Relaxed structures: ZrCl

The crystal structure of ZrCl was changed from R-3m to wurtzite or zinc blende. The composition was held, and the atoms and the lattice relaxed within each structure's symmetry.

ZrCl (P63mc), relaxed in PBE+D3(BJ) (VASP):
{"group": "P6_3mc", "cell": {"a": 3.226, "c": 8.925}, "sites": [["Cl", "2b", "1/3", "2/3", 0.333], ["Zr", "2b", "1/3", "2/3", 0.043]]}

ZrCl (F-43m), unstable to distortion according to a learned potential, relaxed in PBE+D3(BJ) (VASP):
{"group": "F-43m", "cell": {"a": 5.721}, "sites": [["Cl", "4d", 0.25, 0.25, 0.75], ["Zr", "4a", 0, 0, 0]]}
